Relaxed structures from a DFT study of Ge on Se's site in CdSe (P63mc)

They can include metastable forms and reference structures, such as a clean host or a free molecule. Learned potentials proposed many of the starting structures, and made any amorphous part.

A periodic cell (Cd48GeSe47, atomic moments summing to 1.1 μB), relaxed in r2SCAN+rVV10:
96
Lattice="0 0 14.0861 12.9489 7.476 0 0 14.9521 0" pbc="T T T"
Cd 0.222 2.373 0.021
Cd 2.132 6.197 0.03
Cd 6.481 6.208 0.011
Cd 10.801 6.261 0.025
Cd 4.354 9.927 0.003
Cd 8.694 9.946 -0.001
Cd 0.022 9.966 0.009
Cd 10.836 13.657 0.005
Cd 8.684 17.42 0.003
Se 4.279 9.933 2.648
Se 8.563 9.988 2.647
Ge 12.935 9.981 2.623
Se 2.163 13.652 2.604
Se 6.433 13.73 2.632
Se 4.374 17.474 2.606
Se 8.647 17.489 2.648
Se 2.038 6.161 2.678
Se 6.441 6.226 2.655
Se 10.788 6.368 2.676
Se 10.737 13.748 2.651
Se 12.938 17.465 2.655
Cd 2.214 16.174 3.342
Cd 4.257 5.006 3.508
Cd 8.647 5.042 3.506
Cd 2.116 8.673 3.512
Cd 6.436 8.71 3.545
Cd 4.316 12.424 3.524
Cd 8.584 12.481 3.504
Cd 6.509 16.216 3.522
Cd 10.786 16.23 3.547
Cd 12.905 19.973 3.503
Cd 10.754 8.899 3.637
Cd 12.78 12.419 3.649
Se 2.141 1.267 6.039
Se 4.316 5.002 6.155
Se 8.626 4.99 6.158
Se 2.154 8.724 6.161
Se 6.468 8.728 6.189
Se 4.318 12.463 6.165
Se 8.633 12.464 6.157
Se 6.478 16.206 6.164
Se 10.79 16.203 6.19
Se 12.94 19.933 6.154
Se 10.759 8.721 6.262
Se 12.94 12.49 6.267
Cd 0.008 2.487 7.031
Cd 4.291 2.495 6.979
Cd 4.304 9.971 7.049
Cd 2.148 13.74 6.976
Cd 6.479 13.712 7.029
Cd 2.183 6.25 7.068
Cd 6.477 6.232 7.055
Cd 0.007 9.971 7.057
Cd 8.604 9.996 7.093
Cd 10.756 13.723 7.09
Cd 8.631 17.46 7.052
Cd 10.786 21.156 7.068
Se 2.165 13.679 9.628
Se 4.343 17.457 9.629
Se 0.029 2.479 9.677
Se 2.163 6.228 9.71
Se 6.481 6.219 9.7
Se 4.323 9.944 9.693
Se 0.015 9.963 9.702
Se 8.642 9.971 9.732
Se 6.484 13.703 9.675
Se 10.793 13.7 9.729
Se 8.652 17.45 9.695
Se 10.794 21.179 9.711
Cd 4.323 12.45 10.526
Cd 2.202 16.174 10.475
Cd 6.483 16.2 10.532
Cd 0.011 4.964 10.574
Cd 4.318 4.977 10.57
Cd 2.165 8.715 10.596
Cd 6.481 8.709 10.581
Cd 10.818 8.725 10.579
Cd 0.011 12.461 10.566
Cd 8.628 12.466 10.599
Cd 10.803 16.199 10.582
Cd 8.638 19.936 10.596
Se 2.312 16.11 13.104
Se 0.022 4.896 13.22
Se 4.312 4.988 13.214
Se 2.175 8.693 13.239
Se 6.521 8.699 13.223
Se 10.884 8.747 13.229
Se 4.355 12.406 13.175
Se 8.646 12.45 13.237
Se 6.535 16.186 13.179
Se 10.833 16.158 13.224
Se 8.657 19.927 13.24
Se 12.944 19.931 13.212
Cd 2.199 13.643 14.044
Cd 4.387 17.44 14.048
Cd 6.474 13.7 14.072

A periodic cell (Cd48GeSe47, charge +2), relaxed in r2SCAN+rVV10:
96
Lattice="0 0 14.0861 12.9489 7.476 0 0 14.9521 0" pbc="T T T"
Cd 4.354 9.935 0
Cd 2.151 6.179 0.079
Cd 8.73 10.005 0.087
Se 10.792 20.347 2.347
Se 4.328 2.517 2.609
Se 6.402 6.289 2.598
Cd 11.659 7.746 2.616
Se 0.154 9.74 2.574
Se 2.005 13.693 2.577
Se 6.301 13.653 2.597
Se 10.662 13.804 2.589
Se 8.555 17.391 2.598
Se 1.94 5.925 2.706
Se 4.377 9.848 2.65
Se 8.905 10.028 2.785
Cd 8.433 4.922 3.505
Cd 4.268 5.009 3.549
Cd 2.266 8.437 3.483
Cd 4.171 12.34 3.474
Cd 8.508 12.587 3.496
Cd 6.452 16.121 3.497
Cd 10.795 16.293 3.452
Cd 6.612 8.735 3.576
Cd 0.098 12.122 3.597
Ge 11.273 9.998 3.708
Cd 2.575 15.949 3.711
Cd 12.578 12.454 3.756
Se 10.818 8.922 5.949
Se 8.608 5.066 6.117
Se 2.199 8.776 6.109
Se 4.304 12.517 6.106
Se 8.642 12.567 6.137
Se 6.443 16.24 6.132
Se 10.794 16.284 6.095
Se 2.083 1.352 6.215
Se 4.34 5.043 6.172
Se 6.524 8.809 6.191
Se 0.029 12.501 6.168
Se 0.022 5.106 6.341
Cd 10.793 6.317 6.854
Cd 4.318 2.556 7.044
Cd 0.018 9.966 7.013
Cd 4.327 10.035 7.022
Cd 8.654 10.103 7.035
Cd 2.191 13.774 7.028
Cd 6.461 13.755 7.028
Cd 8.622 17.496 6.957
Cd 2.241 6.345 7.09
Cd 6.471 6.315 7.059
Cd 10.758 13.839 7.074
Cd 12.867 10.096 7.185
Se 10.789 6.281 9.524
Se 0.047 9.936 9.643
Se 8.639 17.447 9.596
Se 4.348 2.534 9.679
Se 2.187 6.246 9.717
Se 6.454 6.303 9.688
Se 4.342 9.976 9.667
Se 8.685 9.993 9.671
Se 2.184 13.737 9.652
Se 6.46 13.704 9.665
Se 10.755 13.759 9.706
Se 12.937 9.983 9.817
Cd 8.624 4.997 10.378
Cd 12.943 19.934 10.356
Cd 4.311 12.453 10.546
Cd 12.935 12.56 10.529
Cd 2.226 16.208 10.528
Cd 6.5 16.202 10.508
Cd 10.797 16.264 10.534
Cd 4.339 5.008 10.592
Cd 2.209 8.732 10.591
Cd 10.755 8.68 10.609
Cd 6.515 8.789 10.577
Cd 8.614 12.481 10.555
Se 8.516 4.928 13.033
Se 0.087 12.388 13.012
Se 4.318 5.008 13.234
Se 2.22 8.648 13.23
Se 6.577 8.79 13.236
Se 4.308 12.417 13.19
Se 8.626 12.441 13.206
Se 12.899 12.521 13.206
Se 2.239 16.186 13.208
Se 6.492 16.156 13.153
Se 10.81 16.263 13.174
Se 10.787 8.56 13.309
Cd 0.006 2.491 13.401
Cd 10.778 20.865 13.813
Cd 6.488 6.288 14.03
Cd 0.072 9.953 14.025
Cd 2.154 13.67 13.992
Cd 6.453 13.683 14.046
Cd 10.719 13.788 14.04
Cd 8.617 17.442 14.045
Cd 4.409 17.47 14.041

A periodic cell (Cd48GeSe47, charge +4), relaxed in r2SCAN+rVV10:
96
Lattice="0 0 14.0861 12.9489 7.476 0 0 14.9521 0" pbc="T T T"
Cd 6.334 6.225 -0.001
Cd 12.948 17.483 0.063
Ge 12.829 22.196 0.936
Se 2.055 13.712 2.521
Se 10.869 21.163 2.496
Se 4.335 2.558 2.581
Se 2.2 6.223 2.589
Se 6.491 6.29 2.62
Se 4.281 9.972 2.579
Se 8.628 10.031 2.595
Se 6.428 13.727 2.618
Se 10.724 13.707 2.6
Se 8.66 17.433 2.573
Se 0.002 9.933 2.671
Cd 2.188 8.706 3.532
Cd 6.442 8.801 3.485
Cd 4.33 12.414 3.497
Cd 6.5 16.234 3.465
Cd 10.768 16.192 3.537
Cd 8.528 19.857 3.499
Cd 4.361 5.028 3.557
Cd 8.568 12.505 3.574
Cd 0.008 12.331 3.662
Cd 12.939 13.027 3.715
Cd 10.23 8.424 3.774
Cd 2.694 15.933 3.754
Se 8.635 4.993 6.11
Se 6.485 8.743 6.108
Se 4.266 12.468 6.114
Se 6.441 16.195 6.091
Se 4.292 4.979 6.159
Se 2.119 8.739 6.152
Se 8.621 12.451 6.175
Se 12.93 12.456 6.224
Se 2.148 16.191 6.247
Se 10.805 16.223 6.155
Se 12.925 19.963 6.236
Se 10.774 8.696 6.263
Cd 6.453 6.249 6.953
Cd 2.172 6.266 7.036
Cd 4.309 9.953 6.973
Cd 6.445 13.707 6.963
Cd 10.742 13.747 7.027
Cd 8.6 17.423 6.957
Cd 8.583 9.984 7.09
Cd 12.935 9.976 7.11
Cd 2.155 13.678 7.111
Cd 4.355 17.46 7.064
Cd 12.939 17.458 7.095
Cd 10.745 21.136 7.13
Se 6.438 6.262 9.588
Se 4.319 9.931 9.608
Se 6.477 13.72 9.598
Se 8.617 17.398 9.594
Se 4.347 2.528 9.691
Se 2.164 6.269 9.662
Se -0.001 10.042 9.744
Se 8.621 9.993 9.718
Se 2.173 13.686 9.747
Se 10.75 13.754 9.654
Se 12.945 9.98 9.802
Se 10.736 21.142 9.767
Cd 8.511 4.918 10.402
Cd 4.381 12.408 10.415
Cd 4.317 5.029 10.513
Cd 6.461 8.716 10.516
Cd 10.725 8.69 10.517
Cd 2.158 8.752 10.518
Cd 8.608 12.504 10.516
Cd 12.926 12.591 10.469
Cd 2.245 16.187 10.499
Cd 6.484 16.178 10.515
Cd 10.785 16.236 10.512
Cd 12.94 19.998 10.589
Cd 0.01 2.58 13.062
Se 4.54 12.279 13.069
Se 12.917 12.588 13.147
Se 8.29 19.718 13.055
Se 4.22 4.99 13.158
Se 6.535 8.666 13.161
Se 2.113 8.799 13.168
Se 8.695 12.447 13.162
Se 2.188 16.119 13.216
Se 6.402 16.102 13.157
Se 10.827 16.28 13.164
Se 10.787 8.591 13.267
Se 12.921 20.145 13.403
Cd 10.309 6.002 13.855
Cd 2.564 13.58 13.915
Cd 4.346 2.529 14.021
Cd 2.14 6.318 14.029
Cd 4.357 9.83 14.04
Cd 8.622 9.988 14.039
Cd 10.752 13.804 14.041
Cd 8.571 17.273 14.034
Cd 6.557 13.65 14.081

A periodic cell (Cd48GeSe47, charge -1, atomic moments summing to 0.6 μB), relaxed in r2SCAN+rVV10:
96
Lattice="0 0 14.0861 12.9489 7.476 0 0 14.9521 0" pbc="T T T"
Cd 0.18 2.529 0.05
Cd 2.128 6.233 0.038
Cd 6.463 6.226 0.023
Cd 10.796 6.314 0.034
Cd 8.718 9.941 0.049
Cd 0.007 9.973 0.015
Cd 4.346 9.97 0.01
Cd 6.482 13.71 0.011
Cd 10.822 13.699 0.003
Cd 4.313 17.431 0.044
Cd 8.652 17.464 0.011
Ge 12.939 10.038 2.587
Se 2.189 13.556 2.617
Se 10.691 13.83 2.635
Se 2.076 6.239 2.673
Se 6.411 6.206 2.666
Se 10.75 6.272 2.681
Se 4.353 9.935 2.654
Se 8.72 9.903 2.695
Se 6.474 13.703 2.654
Se 4.211 17.374 2.677
Se 12.938 17.427 2.658
Se 8.575 17.485 2.653
Cd 1.938 16.047 3.417
Cd 4.222 4.94 3.477
Cd 8.601 5.017 3.531
Cd 2.173 8.722 3.516
Cd 6.526 8.706 3.513
Cd 4.365 12.412 3.55
Cd 8.636 12.414 3.477
Cd 12.767 12.42 3.453
Cd 6.423 16.208 3.504
Cd 12.896 19.933 3.474
Cd 10.738 16.284 3.555
Cd 11.001 8.763 3.695
Se 4.315 4.995 6.138
Se 8.624 12.464 6.142
Se 12.935 12.504 6.148
Se 2.15 16.191 6.113
Se 12.938 19.937 6.137
Se 8.618 4.99 6.183
Se 2.159 8.744 6.167
Se 6.468 8.722 6.17
Se 4.319 12.463 6.189
Se 6.474 16.2 6.156
Se 10.777 16.222 6.196
Se 10.754 8.705 6.315
Cd 0.011 2.524 6.994
Cd 4.295 2.494 6.987
Cd 2.154 6.238 7.015
Cd 0.003 9.984 7.05
Cd 2.139 13.723 7.019
Cd 6.484 13.714 7.047
Cd 10.779 13.709 7.04
Cd 6.458 6.233 7.061
Cd 4.318 9.967 7.058
Cd 8.593 9.998 7.079
Cd 8.61 17.455 7.068
Cd 10.792 21.143 7.085
Se 4.34 2.513 9.642
Se 0.017 2.514 9.654
Se 6.465 6.233 9.712
Se 2.183 6.251 9.665
Se 0.007 9.972 9.7
Se 4.329 9.962 9.707
Se 8.628 9.98 9.724
Se 2.151 13.679 9.666
Se 6.484 13.717 9.697
Se 10.764 13.722 9.686
Se 8.623 17.458 9.714
Se 10.791 21.175 9.729
Cd 0.006 5.016 10.512
Cd 2.181 16.196 10.474
Cd 4.304 4.979 10.597
Cd 8.624 4.996 10.604
Cd 2.163 8.724 10.59
Cd 6.484 8.721 10.609
Cd 10.815 8.739 10.56
Cd 0.001 12.458 10.605
Cd 4.322 12.464 10.558
Cd 8.63 12.466 10.614
Cd 6.459 16.207 10.589
Cd 10.79 16.209 10.575
Se 0.01 5.017 13.139
Se 2.24 16.162 13.103
Se 4.301 4.98 13.241
Se 8.649 5.015 13.247
Se 2.177 8.734 13.233
Se 10.89 8.777 13.2
Se 4.336 12.453 13.202
Se 6.492 16.211 13.232
Se 10.798 16.207 13.216
Se 12.933 19.947 13.244
Se 6.521 8.727 13.252
Se 8.641 12.447 13.253
Cd 2.171 13.713 14.066

A periodic cell (Cd48GeSe47, charge +1, atomic moments summing to 1.6 μB), relaxed in r2SCAN+rVV10:
96
Lattice="0 0 14.0861 12.9489 7.476 0 0 14.9521 0" pbc="T T T"
Ge 0.004 2.494 2.646
Se 4.325 2.51 2.633
Se 2.18 6.227 2.631
Se 6.49 6.239 2.64
Se 0.004 9.957 2.638
Se 4.319 9.975 2.638
Se 8.632 9.993 2.633
Se 2.148 13.696 2.635
Se 6.466 13.714 2.639
Se 10.774 13.702 2.627
Se 8.638 17.442 2.637
Se 10.811 21.17 2.627
Cd 4.346 4.999 3.544
Cd 2.166 8.731 3.526
Cd 6.469 8.726 3.529
Cd 0.003 12.435 3.539
Cd 4.323 12.457 3.531
Cd 8.613 12.479 3.541
Cd 6.487 16.199 3.529
Cd 10.792 16.204 3.527
Cd 8.634 19.929 3.526
Cd 0.003 5.113 3.565
Cd 10.688 8.662 3.568
Cd 2.264 16.143 3.566
Se 2.156 1.252 6.187
Se -0.001 4.978 6.185
Se 4.32 4.987 6.178
Se 8.634 4.984 6.165
Se 2.159 8.718 6.165
Se 6.476 8.723 6.168
Se 10.797 8.722 6.188
Se 0.003 12.456 6.173
Se 4.315 12.462 6.169
Se 8.632 12.462 6.175
Se 6.472 16.198 6.167
Se 10.793 16.196 6.165
Cd 6.482 6.234 7.05
Cd 0.003 9.962 7.045
Cd 4.316 9.968 7.046
Cd 6.471 13.708 7.048
Cd 8.633 17.442 7.044
Cd 0.001 2.492 7.084
Cd 4.332 2.501 7.058
Cd 2.17 6.237 7.055
Cd 8.62 9.976 7.054
Cd 2.159 13.694 7.055
Cd 10.777 13.715 7.055
Cd 10.793 21.16 7.057
Se 0.003 2.493 9.717
Se 4.318 2.492 9.698
Se 2.158 6.231 9.695
Se 6.479 6.233 9.69
Se 0.002 9.967 9.685
Se 4.317 9.97 9.687
Se 8.634 9.969 9.694
Se 2.16 13.709 9.695
Se 6.474 13.708 9.688
Se 10.792 13.706 9.695
Se 8.634 17.443 9.684
Se 10.793 21.181 9.697
Cd 0.001 4.996 10.562
Cd 4.322 4.988 10.555
Cd 2.16 8.728 10.557
Cd 6.47 8.723 10.559
Cd 10.782 8.717 10.556
Cd 0.004 12.454 10.558
Cd 4.321 12.458 10.559
Cd 8.627 12.463 10.558
Cd 2.169 16.193 10.566
Cd 6.481 16.197 10.559
Cd 10.792 16.204 10.556
Cd 8.629 19.931 10.557
Se 0.002 5.005 13.224
Se 4.324 4.988 13.2
Se 8.628 4.982 13.203
Se 2.16 8.73 13.203
Se 6.471 8.721 13.205
Se 10.772 8.714 13.22
Se 0.004 12.456 13.204
Se 4.322 12.459 13.205
Se 8.628 12.464 13.204
Se 2.176 16.19 13.227
Se 6.481 16.196 13.205
Se 10.793 16.207 13.201
Cd 12.947 9.968 13.958
Cd 2.182 6.247 14.064
Cd 6.48 6.234 14.079
Cd 0.002 9.966 14.078
Cd 4.318 9.97 14.078
Cd 8.611 9.979 14.069
Cd 2.163 13.683 14.071
Cd 6.473 13.709 14.08
Cd 10.772 13.723 14.061
Cd 8.635 17.445 14.077
Cd 4.342 17.456 14.067
Cd 10.79 21.16 14.061

A periodic cell (Cd48GeSe47, charge +3, atomic moments summing to 0.4 μB), relaxed in r2SCAN+rVV10:
96
Lattice="0 0 14.0861 12.9489 7.476 0 0 14.9521 0" pbc="T T T"
Ge 12.886 7.751 1.858
Se 4.323 2.526 2.587
Se 2.228 6.186 2.594
Se 6.488 6.289 2.605
Se 0.01 9.843 2.599
Se 4.306 9.999 2.588
Se 8.669 9.991 2.6
Se 1.994 13.717 2.571
Se 6.452 13.745 2.612
Se 10.71 13.678 2.591
Se 8.656 17.477 2.589
Se 10.922 21.131 2.562
Cd 8.511 4.944 3.549
Cd 2.218 8.686 3.498
Cd 6.473 8.784 3.496
Cd 4.392 12.429 3.537
Cd 6.505 16.241 3.492
Cd 10.75 16.173 3.508
Cd 4.39 4.994 3.565
Cd 8.563 12.462 3.57
Cd 10.531 8.583 3.698
Cd 0.003 12.191 3.677
Cd 12.939 13.009 3.678
Cd 2.545 16.034 3.744
Se 2.163 8.701 6.124
Se 6.48 8.729 6.122
Se 4.287 12.467 6.14
Se 6.472 16.191 6.12
Se 10.791 16.187 6.132
Se 8.652 19.942 6.146
Se 4.332 4.968 6.172
Se 10.799 8.707 6.245
Se 0.005 12.429 6.241
Se 8.624 12.443 6.179
Se 12.942 12.452 6.195
Se 2.151 1.248 6.264
Cd 2.185 6.23 7.035
Cd 6.481 6.246 7.009
Cd 4.313 9.952 7.001
Cd 6.462 13.706 7.01
Cd 8.629 17.428 7.002
Cd 0.007 9.9 7.053
Cd 8.595 9.967 7.073
Cd 12.934 9.982 7.119
Cd 2.163 13.68 7.099
Cd 10.758 13.72 7.051
Cd 4.37 17.448 7.075
Cd 10.788 21.144 7.093
Se 6.491 6.238 9.641
Se 4.328 9.964 9.635
Se 6.476 13.702 9.642
Se 8.637 17.437 9.636
Se 2.189 6.22 9.662
Se 0.014 9.917 9.676
Se 8.639 9.959 9.698
Se 2.167 13.687 9.719
Se 10.776 13.705 9.674
Se 4.343 17.441 9.698
Se 10.802 21.155 9.717
Se 0.005 2.499 9.764
Cd 4.353 4.991 10.514
Cd 0.009 5.058 10.514
Cd 2.194 8.709 10.519
Cd 6.466 8.716 10.52
Cd 10.764 8.69 10.544
Cd 0.013 12.399 10.508
Cd 4.35 12.437 10.517
Cd 8.618 12.46 10.518
Cd 2.208 16.181 10.523
Cd 6.505 16.178 10.522
Cd 10.779 16.198 10.522
Cd 8.612 19.912 10.509
Se 8.57 4.947 13.16
Se 4.331 4.977 13.162
Se 2.174 8.709 13.164
Se 6.474 8.711 13.168
Se 10.743 8.669 13.24
Se 0.009 12.383 13.166
Se 4.363 12.429 13.169
Se 8.619 12.45 13.166
Se 12.946 12.548 13.192
Se 2.212 16.166 13.216
Se 6.482 16.172 13.168
Se 10.782 16.197 13.167
Cd -0.001 2.528 13.375
Cd 2.187 13.615 13.902
Cd 10.759 21.053 13.892
Cd 2.215 6.239 14.028
Cd 6.459 6.242 14.046
Cd 0.008 9.896 14.038
Cd 4.32 9.941 14.028
Cd 8.584 9.986 14.032
Cd 10.73 13.727 14.024
Cd 8.627 17.416 14.029
Cd 4.375 17.463 14.015
Cd 6.486 13.704 14.053

A periodic cell (Cd48GeSe47, charge +2), relaxed in r2SCAN+rVV10:
96
Lattice="0 0 14.0861 12.9489 7.476 0 0 14.9521 0" pbc="T T T"
Cd 4.33 2.503 0.117
Cd 8.666 9.976 0.112
Ge 12.94 7.646 1.623
Se 2.233 6.189 2.616
Se 6.463 6.253 2.622
Se 0.016 9.799 2.609
Se 4.418 9.993 2.635
Se 6.503 13.72 2.625
Se 10.733 13.67 2.617
Se 2.054 13.754 2.611
Se 8.556 17.454 2.641
Se 10.919 21.208 2.601
Se 4.021 2.39 2.736
Se 8.954 9.877 2.733
Cd 4.369 4.886 3.53
Cd 8.548 4.977 3.549
Cd 2.279 8.701 3.49
Cd 6.648 8.756 3.498
Cd 0.016 12.224 3.538
Cd 8.601 12.366 3.546
Cd 6.329 16.221 3.502
Cd 10.706 16.183 3.5
Cd 1.596 1.44 3.638
Cd 11.378 8.925 3.634
Cd 4.402 12.467 3.558
Cd 0.006 5.472 3.697
Se 2.171 8.689 6.128
Se 6.513 8.718 6.131
Se 0.01 12.414 6.149
Se 6.475 16.183 6.133
Se 10.8 16.169 6.135
Se 2.132 1.27 6.207
Se 0.012 4.903 6.22
Se 4.35 4.981 6.16
Se 10.844 8.734 6.204
Se 4.303 12.448 6.168
Se 8.629 12.453 6.173
Se 8.661 19.925 6.159
Cd 2.185 6.212 7.029
Cd 6.499 6.237 7.029
Cd 0.009 9.918 7.028
Cd 4.333 9.923 7.007
Cd 8.643 9.967 7.035
Cd 2.143 13.704 7.013
Cd 6.468 13.703 7.038
Cd 10.79 13.692 7.035
Cd 4.347 17.448 7.013
Cd 8.638 17.409 7.01
Cd 10.819 21.166 7.013
Cd 0.007 2.423 7.249
Se 4.38 9.937 9.649
Se 2.219 6.217 9.667
Se 6.5 6.236 9.671
Se 0.041 9.919 9.665
Se 8.665 9.959 9.675
Se 2.192 13.668 9.658
Se 6.511 13.713 9.677
Se 10.788 13.708 9.673
Se 4.361 17.433 9.654
Se 8.639 17.421 9.65
Se 10.819 21.138 9.661
Se 0.028 2.501 9.886
Cd 4.368 4.956 10.542
Cd 0.025 5.093 10.544
Cd 2.224 8.711 10.527
Cd 0.035 12.412 10.509
Cd 4.369 12.427 10.5
Cd 2.259 16.144 10.528
Cd 10.803 16.206 10.525
Cd 8.639 19.908 10.505
Cd 6.525 8.712 10.582
Cd 10.757 8.653 10.551
Cd 8.644 12.443 10.558
Cd 6.496 16.193 10.581
Se 4.346 4.934 13.197
Se 0.011 5.042 13.223
Se 10.749 8.622 13.24
Se 2.203 8.696 13.179
Se 6.552 8.716 13.232
Se 0.02 12.378 13.167
Se 4.401 12.383 13.154
Se 8.636 12.416 13.207
Se 2.25 16.104 13.217
Se 6.439 16.19 13.233
Se 10.783 16.186 13.179
Se 8.569 19.859 13.156
Cd 0.029 2.478 13.267
Cd 2.232 6.221 14.047
Cd 2.241 13.538 13.982
Cd 10.748 13.713 14.049
Cd 10.738 20.993 13.975
Cd 6.475 6.227 14.063
Cd 0.022 9.889 14.054
Cd 4.36 9.908 14.075
Cd 6.495 13.7 14.066
Cd 8.624 17.388 14.084

A periodic cell (Cd24GeSe23, charge +4), relaxed in r2SCAN+rVV10:
48
Lattice="8.6326 0 -7.0431 -4.3163 7.476 -7.0431 4.3163 7.476 7.0431" pbc="T T T"
Cd 4.367 5.128 -10.509
Se 6.392 8.771 -8.207
Se 4.272 4.999 -7.905
Se 2.141 8.682 -7.919
Cd 4.271 10.016 -7.191
Cd 2.103 6.182 -7.05
Cd 6.271 6.407 -7.015
Cd 8.382 9.996 -6.954
Ge -2.5 8.938 -4.822
Se 4.39 10.086 -4.557
Se -2.088 6.438 -4.458
Se 4.165 2.583 -4.368
Se 2.133 6.293 -4.396
Se 6.351 6.352 -4.413
Se -0.126 9.801 -4.421
Se 8.59 10.108 -4.365
Se 6.51 13.733 -4.426
Cd 0.071 4.83 -3.733
Cd 10.578 8.627 -3.554
Cd 2.417 8.803 -3.587
Cd 6.453 8.843 -3.477
Cd -0.098 12.363 -3.475
Cd 4.349 12.493 -3.506
Cd 5.96 1.042 -3.391
Cd 4.285 5.053 -3.434
Cd 8.531 5.554 -3.344
Cd -0.282 7.649 -2.554
Se -0.126 5.209 -1.006
Se 1.932 8.736 -0.953
Cd -0.196 2.595 -0.916
Se 6.339 8.713 -0.852
Se 10.584 8.734 -0.894
Se -0.1 12.441 -0.867
Se 4.281 12.4 -0.865
Se 4.314 5.044 -0.82
Se 8.566 5.053 -0.833
Se 2.074 1.311 -0.596
Cd 4.401 2.574 -0.078
Cd 2.098 13.583 -0.139
Cd 2.142 6.237 -0.042
Cd 10.759 6.268 -0.008
Cd 4.185 9.913 0.008
Cd 8.446 10.01 0.011
Cd 6.44 6.285 0.147
Se 2.13 6.15 2.58
Se 4.202 9.821 2.702
Se 6.406 6.159 2.78
Cd 6.431 8.654 3.535

A periodic cell (Cd48GeSe47, charge +4), relaxed in r2SCAN+rVV10:
96
Lattice="0 0 14.0861 12.9489 7.476 0 0 14.9521 0" pbc="T T T"
Ge 1.862 1.411 2.154
Se 4.284 9.835 2.511
Se 8.727 17.527 2.511
Se 2.162 6.141 2.591
Se 6.417 6.13 2.626
Se 8.559 9.997 2.576
Se 0.059 10.055 2.621
Se 6.444 13.716 2.646
Se 10.724 13.735 2.58
Se 2.275 13.889 2.632
Se 4.214 17.233 2.634
Se 10.86 21.201 2.593
Cd 8.657 5.027 3.478
Cd 6.439 8.636 3.467
Cd 2.13 8.66 3.475
Cd 4.433 12.196 3.451
Cd 8.613 12.46 3.546
Cd 6.768 16.213 3.464
Cd 10.849 16.258 3.454
Cd 4.271 4.867 3.552
Cd 0.073 12.54 3.555
Cd 10.314 8.505 3.707
Cd 12.892 12.958 3.72
Cd 4.032 15.111 4.61
Se 2.102 1.267 6.078
Se 8.576 4.998 6.104
Se 2.107 8.743 6.1
Se 6.431 8.769 6.097
Se 4.217 12.614 6.085
Se 6.282 16.186 6.094
Se 10.72 16.202 6.086
Se 4.299 4.954 6.164
Se 10.78 8.711 6.227
Se 8.636 12.443 6.154
Se 0.01 12.475 6.166
Se 12.941 12.453 6.239
Cd 2.191 6.279 7.02
Cd 6.436 6.278 6.989
Cd 4.259 9.987 6.961
Cd 6.506 13.669 7.028
Cd 10.754 13.746 7.038
Cd 12.881 17.438 6.986
Cd 8.581 17.466 6.968
Cd 10.754 21.114 7.018
Cd 8.579 9.962 7.053
Cd 12.91 9.972 7.139
Cd 4.138 2.553 7.209
Cd 2.012 13.814 7.212
Se 2.166 6.231 9.647
Se 6.449 6.225 9.618
Se 4.277 9.97 9.592
Se 6.449 13.687 9.639
Se 8.587 17.43 9.597
Se 12.917 17.427 9.617
Se 10.762 21.135 9.647
Se 8.58 9.97 9.67
Se 10.736 13.714 9.657
Se 4.295 2.494 9.819
Se 12.91 9.963 9.8
Se 2.129 13.687 9.821
Cd 8.583 4.964 10.488
Cd 10.674 8.649 10.497
Cd 2.123 8.727 10.489
Cd 6.418 8.703 10.483
Cd 4.337 12.412 10.524
Cd 8.601 12.453 10.528
Cd 12.924 12.558 10.482
Cd 2.145 16.182 10.549
Cd 6.494 16.152 10.513
Cd 10.757 16.212 10.492
Cd 12.88 19.872 10.544
Cd 4.316 5.036 10.56
Se 8.596 4.991 13.134
Se 2.123 8.72 13.135
Se 6.469 8.684 13.13
Se 10.806 16.198 13.136
Se 4.31 5.013 13.208
Se 10.693 8.658 13.168
Se 4.369 12.422 13.172
Se 8.615 12.457 13.173
Se 12.934 12.543 13.156
Se 6.519 16.144 13.163
Se 12.911 19.905 13.195
Cd 12.846 10.007 13.309
Se 2.171 16.179 13.533
Cd 4.308 9.905 13.939
Cd 8.662 17.457 13.938
Cd 2.16 6.263 14.029
Cd 8.565 9.981 14.004
Cd 2.172 13.496 13.984
Cd 10.736 13.732 14.01
Cd 4.497 17.514 13.982
Cd 10.748 21.12 14.032
Cd 6.483 6.239 14.078
Cd 6.486 13.685 14.075
Cd 12.938 17.413 14.07
